Relaxed structures: Ge3N4

In Ge3N4, one N atom in 16 (site 4 of 4) was replaced by C or O. All runs used one cell of 28 atoms, in which the atoms and the lattice relaxed.

Ge3N4 (P31c), relaxed in PBEsol (GPAW):
{"group": "P31c", "cell": {"a": 8.266, "c": 5.978}, "sites": [["Ge", "6c", 0.083, 0.5106, 0.7269], ["Ge", "6c", 0.0852, 0.8318, 0.024], ["N", "2a", 0, 0, 0.0259], ["N", "2b", "1/3", "2/3", 0.6625], ["N", "6c", 0.003, 0.6822, 0.7708], ["N", "6c", 0.0439, 0.3869, 0.9987]]}

C substituting for N (site 4 of 4) in Ge3N4 (P31c), 1 in 16, spin-polarized, relaxed in PBEsol (GPAW):
{"group": "P3", "cell": {"a": 8.295, "c": 5.979}, "sites": [["C", "1c", "2/3", "1/3", 0.8326], ["Ge", "3d", 0.0841, 0.572, 0.2751], ["Ge", "3d", 0.0841, 0.2532, 0.9764], ["Ge", "3d", 0.2533, 0.0851, 0.4765], ["Ge", "3d", 0.5072, 0.4332, 0.7743], ["N", "1a", 0, 0, 0.4725], ["N", "1a", 0, 0, 0.9746], ["N", "1b", "1/3", "2/3", 0.3438], ["N", "3d", 0.0083, 0.3232, 0.7236], ["N", "3d", 0.0506, 0.6598, 0.0037], ["N", "3d", 0.3221, 0.0024, 0.2272], ["N", "3d", 0.3853, 0.343, 0.5021]]}

O substituting for N (site 4 of 4) in Ge3N4 (P31c), 1 in 16, relaxed in PBEsol (GPAW):
{"group": "P3", "cell": {"a": 8.309, "c": 6.04}, "sites": [["Ge", "3d", 0.0829, 0.5713, 0.2721], ["Ge", "3d", 0.0835, 0.252, 0.979], ["Ge", "3d", 0.2532, 0.0854, 0.4766], ["Ge", "3d", 0.5045, 0.4322, 0.7701], ["N", "1a", 0, 0, 0.4759], ["N", "1a", 0, 0, 0.9762], ["N", "1b", "1/3", "2/3", 0.3362], ["N", "3d", 0.0016, 0.32, 0.2303], ["N", "3d", 0.0437, 0.6578, 0.0029], ["N", "3d", 0.3208, 0.0061, 0.7321], ["N", "3d", 0.3906, 0.3436, 0.4987], ["O", "1c", "2/3", "1/3", 0.8259]]}
